Relaxed structures: BaSb

In BaSb, one Ba atom in 18 (site 2 of 2) was replaced by K or La. All runs used one cell of 36 atoms, in which the atoms and the lattice relaxed.

BaSb (started in P-62m), relaxed in PBEsol:
{"group": "P31m", "cell": {"a": 9.239, "c": 6.733}, "sites": [["Ba", "3c", 0, 0.3169, 0.9999], ["Ba", "3c", 0, 0.6512, 0.5001], ["Sb", "1a", 0, 0, 0.2869], ["Sb", "1a", 0, 0, 0.7131], ["Sb", "2b", "1/3", "2/3", 0.2178], ["Sb", "2b", "1/3", "2/3", 0.7822]]}

K substituting for Ba (site 2 of 2) in BaSb (P-62m), 1 in 18, relaxed in r2SCAN:
36
Lattice="-4.6735 -8.09 6.9429 9.3472 0 6.9431 -4.6735 8.09 6.9429" pbc="T T T"
Sb -0.009 0 2.02
Sb 0.009 0 4.879
Ba -1.47 -2.515 6.923
Ba 2.954 0 6.918
Ba -1.47 2.515 6.923
Sb -0.022 -5.345 8.383
Sb -4.677 -2.708 8.385
Sb 4.661 -2.708 8.44
Sb -4.677 2.708 8.385
Sb 4.661 2.708 8.44
Sb -0.022 5.345 8.383
Sb -0.002 0 8.981
Ba -3.013 -5.236 10.407
Ba 1.621 -2.857 10.419
Ba -3.304 0 10.408
Ba 6.052 0 10.401
Ba 1.621 2.857 10.419
Ba -3.013 5.236 10.407
Sb -0.016 0 11.843
Sb -4.664 -2.708 12.409
Sb 4.67 -2.702 12.402
Sb -4.664 2.708 12.409
Sb 4.67 2.702 12.402
Sb -0.039 -5.333 12.471
Sb -0.039 5.333 12.471
Ba 3.188 -5.571 13.84
Ba 3.188 5.571 13.84
Ba -6.364 0 13.927
Ba 2.939 0 13.865
Ba -1.486 -2.488 13.953
Ba -1.486 2.488 13.953
Sb 0.087 0 15.957
Ba 1.68 -2.858 17.361
K -3.321 0 17.377
Ba 1.68 2.858 17.361
Sb 0.085 0 18.8

K substituting for Ba (site 2 of 2) in BaSb (P-62m), 1 in 18, relaxed in PBEsol:
36
Lattice="-4.634 -8.0138 6.7068 9.2672 0 6.7063 -4.634 8.0138 6.7068" pbc="T T T"
Sb -0.006 0 1.895
Sb 0.015 0 4.759
Ba -1.479 -2.519 6.68
Ba 2.968 0 6.682
Ba -1.479 2.519 6.68
Sb -4.637 -2.686 8.138
Sb -4.637 2.686 8.138
Sb -0.025 -5.288 8.15
Sb 4.622 -2.686 8.206
Sb 4.622 2.686 8.206
Sb -0.025 5.288 8.15
Sb 0.003 0 8.62
Ba -3.247 0 10.047
Ba 6.039 0 10.043
Ba -3.011 -5.208 10.051
Ba 1.587 -2.795 10.065
Ba 1.587 2.795 10.065
Ba -3.011 5.208 10.051
Sb -0.03 0 11.487
Sb -4.623 -2.679 11.945
Sb 4.626 -2.68 11.921
Sb -4.623 2.679 11.945
Sb 4.626 2.68 11.921
Sb -0.049 -5.273 12.002
Sb -0.049 5.273 12.002
Ba 3.136 -5.493 13.358
Ba 2.945 0 13.384
Ba 3.136 5.493 13.358
Ba -1.494 -2.486 13.493
Ba -6.266 0 13.466
Ba -1.494 2.486 13.493
Sb 0.097 0 15.374
Ba 1.659 -2.799 16.771
K -3.255 0 16.796
Ba 1.659 2.799 16.771
Sb 0.099 0 18.225

La substituting for Ba (site 2 of 2) in BaSb (P-62m), 1 in 18, relaxed in r2SCAN:
36
Lattice="-4.6364 -8.0128 6.9383 9.2753 0 6.94 -4.6364 8.0128 6.9383" pbc="T T T"
Sb -0.01 0 2.063
Sb -0.039 0 4.935
Ba 2.916 0 6.911
Ba -1.448 -2.571 6.994
Ba -1.448 2.571 6.994
Sb 4.655 -2.645 8.369
Sb 4.655 2.645 8.369
Sb 0.076 -5.472 8.541
Sb -4.644 -2.671 8.483
Sb -4.644 2.671 8.483
Sb 0.076 5.472 8.541
Sb 0.019 0 8.979
Ba -3.015 -5.212 10.425
Ba 1.698 -2.826 10.396
Ba -3.254 0 10.423
Ba 5.984 0 10.428
Ba 1.698 2.826 10.396
Ba -3.015 5.212 10.425
Sb 0.039 0 11.845
Sb 0.085 -5.466 12.235
Sb 0.085 5.466 12.235
Sb 4.652 -2.664 12.418
Sb -4.647 -2.644 12.408
Sb -4.647 2.644 12.408
Sb 4.652 2.664 12.418
Ba -1.439 -2.584 13.799
Ba -1.439 2.584 13.799
Ba 3.185 -5.486 13.9
Ba -6.407 0 13.866
Ba 2.909 0 13.917
Ba 3.185 5.486 13.9
Sb -0.182 0 15.888
Ba 1.587 -2.84 17.345
La -3.248 0 17.311
Ba 1.587 2.84 17.345
Sb -0.173 0 18.731

La substituting for Ba (site 2 of 2) in BaSb (P-62m), 1 in 18, relaxed in PBEsol:
36
Lattice="-4.588 -7.9357 6.7254 9.1784 0 6.727 -4.588 7.9357 6.7254" pbc="T T T"
Sb -0.002 0 1.964
Sb -0.039 0 4.837
Ba 2.92 0 6.708
Ba -1.449 -2.575 6.783
Ba -1.449 2.575 6.783
Sb 4.605 -2.624 8.164
Sb 4.605 2.624 8.164
Sb 0.078 -5.424 8.302
Sb -4.593 -2.646 8.283
Sb -4.593 2.646 8.283
Sb 0.078 5.424 8.302
Sb 0.022 0 8.658
Ba -2.987 -5.193 10.108
Ba 1.665 -2.781 10.079
Ba -3.185 0 10.102
Ba 5.949 0 10.117
Ba 1.665 2.781 10.079
Ba -2.987 5.193 10.108
Sb 0.049 0 11.527
Sb 0.092 -5.418 11.827
Sb 0.092 5.418 11.827
Sb -4.602 -2.626 11.961
Sb 4.602 -2.637 11.999
Sb -4.602 2.626 11.961
Sb 4.602 2.637 11.999
Ba -1.44 -2.588 13.36
Ba -6.317 0 13.416
Ba -1.44 2.588 13.36
Ba 3.14 -5.408 13.484
Ba 2.909 0 13.506
Ba 3.14 5.408 13.484
Sb -0.19 0 15.346
Ba 1.543 -2.783 16.81
La -3.195 0 16.773
Ba 1.543 2.783 16.81
Sb -0.18 0 18.194
